Monoclinic CsRbNa4Ag6P4 from first principles

This crystal was derived from RbNa2Cu3P2 (R-3m) by replacing Cu by Ag, then replacing 50% of the Rb by Cs in an ordered pattern.

We optimised the atoms and lattice with plane-wave r2SCAN in VASP, keeping the symmetry. For comparison we relaxed it with the hybrid HSE06 (VASP) and PBEsol (VASP).

Computing times, on virtual CPUs of a shared Intel Xeon server
Method | k-points | One run
r2SCAN (VASP) | 4×4×3 | not given
r2SCAN (GPAW) | 4×4×3 | 4.4 min on 8 CPUs
PBEsol (VASP) | 4×4×3 | not given
MS-PBEl (VASP) | 4×4×3 | not given
HSE06 (VASP) | 3×3×2 | not given
r2SCANh (VASP) | 2×2×2 | not given
One run is the wall time to compute the 16-atom cell from scratch, at fixed geometry with those k-points, plus any analysis of its bands, orbitals and charges, which differs between methods. Semilocal runs correct the energies, forces and stresses of HSE06 (VASP) for a coarse k-mesh, and a single run's time leaves them out.

The formation energy's elemental references include orthorhombic P. The HSE06 k-mesh is coarse, which can put its gap about 0.05 eV off.

Property | Method and value
Band gap (eV) | r2SCAN gives 0.82, HSE06 gives 1.17, PBEsol gives 0.45
Formation energy (eV/atom) | r2SCAN gives −0.363, HSE06 gives −0.317, PBEsol gives −0.286
Volume per atom (Å³) | r2SCAN gives 24.22, HSE06 gives 24.75, PBEsol gives 23.49
Harmonic-mean electron mass (m_e) | r2SCAN gives 0.294, PBEsol gives 0.263

In r2SCAN the gap is indirect; the valence edge is mainly Ag d and P p.

At 0 K, the machine-learned potential PET-OMat-S finds no imaginary vibration in a supercell of 64 atoms.

The crystal is monoclinic (P2/m). Its primitive cell in fractional coordinates:
a, b, c = 5.775, 7.511, 9.461 Å; α, β, γ = 70.74°, 90°, 90°
Na 0.5 0.3147 0.9053
Na 0 0.8108 0.4102
Na 0.5 0.6853 0.0947
Na 0 0.1892 0.5898
P 0 0.5102 0.258
P 0.5 0.013 0.7548
P 0 0.4898 0.742
P 0.5 0.987 0.2452
Ag 0.2503 0.7505 0.7482
Ag 0.7497 0.2495 0.2518
Ag 0.7497 0.7505 0.7482
Ag 0.2503 0.2495 0.2518
Ag 0 0.5 0
Ag 0.5 0 0.5
Cs 0 0 0
Rb 0.5 0.5 0.5